Relaxed structures: SrPbTi2O6

In SrPbTi2O6, every Sr atom was replaced by Ca or Ba. Each began in the structure of SrPbTi2O6, and the atoms and the lattice relaxed within its symmetry.

BaPbTi2O6 (Pmm2), held on the lattice of SrPbTi2O6, relaxed in PBE (VASP):
{"group": "Pmm2", "cell": {"a": 3.821, "b": 7.679, "c": 4.722}, "sites": [["Ba", "1a", 0, 0, 0.9106], ["O", "1c", 0.5, 0, 0.4786], ["O", "1d", 0.5, 0.5, 0.5177], ["O", "2g", 0, 0.2532, 0.5018], ["O", "2h", 0.5, 0.2504, 0.0293], ["Pb", "1b", 0, 0.5, 0.8433], ["Ti", "2h", 0.5, 0.251, 0.4036]]}
